Ir3Ge (Pm-3m)

Ir3Ge was modelled from Ni3Ge (Pm-3m) by replacing Ni by Ir.

How was it computed?
Our DFT code relaxed the cell in r2SCAN, with our DFT code's soft PAW datasets, plane waves to 500 eV, Gaussian smearing of 0.1 eV. That geometry also served for r2SCAN+SOC (VASP). A copy was also relaxed with the hybrid HSE06 (our DFT code) and PBEsol (VASP).

Computing times, on virtual CPUs of a shared Intel Xeon server
Method | k-points | One run
r2SCAN (our DFT code) | 10×10×10 | 41 s on 1 CPU
r2SCAN (VASP) | 10×10×10 | not given
PBEsol (VASP) | 10×10×10 | not given
r2SCAN+SOC (VASP) | 10×10×10 | not given
MS-B86bl (VASP) | 10×10×10 | not given
MS2 (VASP) | 10×10×10 | not given
HSE06 (our DFT code) | 8×8×8 | 20 s on 4 CPUs
HISS (our DFT code) | 8×8×8 | 60 s on 4 CPUs
RPA@PBEsol (VASP) | n/a | not given
One run is the wall time to compute the 4-atom cell from scratch, at fixed geometry with those k-points, plus any analysis of its bands, orbitals and charges, which differs between methods. The RPA's time for a cell covers about twenty starts of its program, on the primitive cell and several k-meshes, which count as one run.

A machine-learned potential finds that this structure, once disturbed, distorts and gains at least 156 meV per atom. HSE06 tends to make a metal's bands too wide and its moments too large, so a GGA is often nearer to measurement. The density of states is a broadened average over interpolated bands, and can be 20% or more from the value at the Fermi level itself.

Where are the atoms?
The crystal is cubic (Pm-3m). Its primitive cell in extended XYZ format, in Å:
4
Lattice="3.8532 0 0 0 3.8532 0 0 0 3.8532" pbc="T T T"
Ir 0 1.927 1.927
Ir 1.927 0 1.927
Ir 1.927 1.927 0
Ge 0 0 0

What does the calculation predict?
Formation energy (eV/atom): r2SCAN gives 0.079, HSE06 gives −0.035, PBEsol gives 0.036
Volume per atom (Å³): r2SCAN gives 14.30, HSE06 gives 14.13, PBEsol gives 14.20
Bulk modulus (GPa): r2SCAN gives 300, HSE06 gives 313, PBEsol gives 308
Density of states at E_F (states/eV per atom): r2SCAN gives 1.08, HSE06 gives 0.88, PBEsol gives 1.04, r2SCAN+SOC gives 0.85
Shear modulus (GPa): r2SCAN gives 122, HSE06 gives 98, PBEsol gives 128
Debye temperature from elasticity (K): r2SCAN gives 350, HSE06 gives 314, PBEsol gives 357

It has no band gap in r2SCAN, and the states at the Fermi level are mainly Ir d. It has none in HSE06 or HISS either.

What is known of its stability?
At 0 K, PBEsol finds no imaginary vibration at the zone centre, though the machine-learned potential SevenNet-l3i5 finds it unstable, with imaginary vibration in a supercell of 32 atoms (down to 60i cm⁻¹). In r2SCAN it is unstable against its elements. The RPA's numerical error is about 5 meV per atom in a crystal with a clear gap and 15 in one without, or at times three times that, so it doesn't resolve smaller differences. In RPA@PBEsol (VASP), at the r2SCAN geometry and so with some strain energy, this crystal's formation energy from the elements is 0.045 eV/atom.